Relaxed structures: ScVTe10

Biaxial strain was applied to a sheet of ScVTe10 in its plane. Positive strain is tensile. Only the atoms relaxed in the strained cells.

A sheet of ScVTe10, spin-polarized, relaxed in PBE (Quantum ESPRESSO):
12
Lattice="3.9357 0 0 0 13.6693 0 0 0 18.1855" pbc="T T F"
Te 0 1.37 6.37
Te 0 12.299 6.37
Te 1.968 6.835 8.119
Sc 1.968 0 8.19
Te 0 4.405 8.722
Te 0 9.264 8.722
Te 1.968 2.479 9.858
Te 1.968 11.19 9.858
V 0 6.835 10.179
Te 0 0 10.493
Te 1.968 5.481 11.738
Te 1.968 8.189 11.738

A sheet of ScVTe10, -1.6% biaxial strain in its plane, spin-polarized, relaxed in PBE (Quantum ESPRESSO):
12
Lattice="3.8726 0 0 0 13.4508 0 0 0 18.1855" pbc="T T F"
Te 0 1.374 6.385
Te 0 12.077 6.385
Te 1.936 6.725 8.06
Sc 1.936 0 8.209
Te 0 4.325 8.684
Te 0 9.126 8.684
Te 1.936 2.434 9.886
Te 1.936 11.017 9.886
V 0 6.725 10.155
Te 0 0 10.562
Te 1.936 5.37 11.73
Te 1.936 8.081 11.73

A sheet of ScVTe10, -0.8% biaxial strain in its plane, spin-polarized, relaxed in PBE (Quantum ESPRESSO):
12
Lattice="3.9041 0 0 0 13.5602 0 0 0 18.1855" pbc="T T F"
Te 0 1.372 6.378
Te 0 12.188 6.378
Te 1.952 6.78 8.091
Sc 1.952 0 8.2
Te 0 4.365 8.703
Te 0 9.196 8.703
Te 1.952 2.456 9.872
Te 1.952 11.104 9.872
V 0 6.78 10.166
Te 0 0 10.527
Te 1.952 5.425 11.733
Te 1.952 8.135 11.733

A sheet of ScVTe10, +0.8% biaxial strain in its plane, spin-polarized, relaxed in PBE (Quantum ESPRESSO):
12
Lattice="3.967 0 0 0 13.7789 0 0 0 18.1855" pbc="T T F"
Te 0 1.369 6.362
Te 0 12.41 6.362
Te 1.984 6.889 8.146
Sc 1.984 0 8.18
Te 0 4.446 8.74
Te 0 9.333 8.74
Te 1.984 2.503 9.843
Te 1.984 11.275 9.843
V 0 6.889 10.191
Te 0 0 10.462
Te 1.984 5.536 11.743
Te 1.984 8.243 11.743

A sheet of ScVTe10, +1.6% biaxial strain in its plane, spin-polarized, relaxed in PBE (Quantum ESPRESSO):
12
Lattice="3.9985 0 0 0 13.8883 0 0 0 18.1855" pbc="T T F"
Te 0 1.367 6.355
Te 0 12.521 6.355
Sc 1.999 0 8.17
Te 1.999 6.944 8.17
Te 0 4.488 8.758
Te 0 9.4 8.758
Te 1.999 2.526 9.829
Te 1.999 11.362 9.829
V 0 6.944 10.203
Te 0 0 10.43
Te 1.999 5.591 11.748
Te 1.999 8.297 11.748
